Relaxed structures: SnPtS4

Biaxial strain was applied to a sheet of SnPtS4 in its plane. Positive strain is tensile. Only the atoms relaxed in the strained cells.

A sheet of SnPtS4, +0.5% biaxial strain in its plane, relaxed in PBE (GPAW):
6
Lattice="6.3157 0 0 0 3.6565 0 0 0 15.8126" pbc="T T F"
S 1.965 0 6.509
S 5.399 1.828 6.615
Pt 0 0 7.906
Sn 3.158 1.828 7.906
S 0.917 1.828 9.198
S 4.35 0 9.304

A sheet of SnPtS4, +1% biaxial strain in its plane, relaxed in PBE (GPAW):
6
Lattice="6.3471 0 0 0 3.6747 0 0 0 15.8126" pbc="T T F"
S 1.973 0 6.517
S 5.428 1.837 6.622
Pt 0 0 7.906
Sn 3.174 1.837 7.906
S 0.919 1.837 9.19
S 4.374 0 9.296

A sheet of SnPtS4, +2% biaxial strain in its plane, relaxed in PBE (GPAW):
6
Lattice="6.41 0 0 0 3.7111 0 0 0 15.8126" pbc="T T F"
S 1.989 0 6.533
S 5.486 1.856 6.636
Pt 0 0 7.906
Sn 3.205 1.856 7.906
S 0.924 1.856 9.176
S 4.421 0 9.28
